Zr4S2SeTe5 (Pm)

Zr4S2SeTe5 was modelled from Mo4S2SeTe5 (Pm; itself made from MoTe2 by substitution) by replacing Mo by Zr.

We optimised the atoms and lattice with plane-wave rev-vdW-DF2 in VASP, keeping the symmetry. We then ran the hybrid HSE06 (VASP) on the result.

Computing times, on virtual CPUs of a shared server
Method | k-points | One run
rev-vdW-DF2 (VASP) | 5×9×2 | 1.8 min on 8 CPUs
r2SCAN+rVV10 (VASP) | 5×9×2 | 5 min on 6 CPUs
HSE06 (VASP) | 3×5×1 | 6.7 min on 6 CPUs
One run is the wall time to compute the 12-atom cell from scratch, at fixed geometry with those k-points, plus any analysis of its bands, orbitals and charges, which differs between methods.

The HSE06 k-mesh misses a band edge, which was reached by a step of 0.09 eV along the rev-vdW-DF2 bands. Spin-orbit coupling is left out of the properties listed below, though the crystal holds Te. The formation energy's elemental references include the S8 molecule.

data_Zr4S2SeTe5
_symmetry_space_group_name_H-M 'Pm'
_symmetry_Int_Tables_number 6
_cell_length_a 6.541
_cell_length_b 3.795
_cell_length_c 13.577
_cell_angle_alpha 90
_cell_angle_beta 90.32
_cell_angle_gamma 90
loop_
_atom_site_label
_atom_site_fract_x
_atom_site_fract_y
_atom_site_fract_z
S1 0.6695 0.5 0.8578
S2 0.3329 0.5 0.3695
Se1 0.8325 0 0.3813
Zr1 0.662 0.5 0.2661
Zr2 0.825 0 0.7568
Zr3 0.1696 0 0.269
Zr4 0.3426 0.5 0.7499
Te1 0.6687 0.5 0.6056
Te2 0.8308 0 0.1225
Te3 0.1631 0 0.6126
Te4 0.3303 0.5 0.1202
Te5 0.1729 0 0.8886

Property | rev-vdW-DF2 | HSE06
Band gap (eV) | 0.00 | 0.44
Formation energy (eV/atom) | −1.024 | n/a
Volume per atom (Å³) | 28.08 | n/a

It has no band gap in rev-vdW-DF2.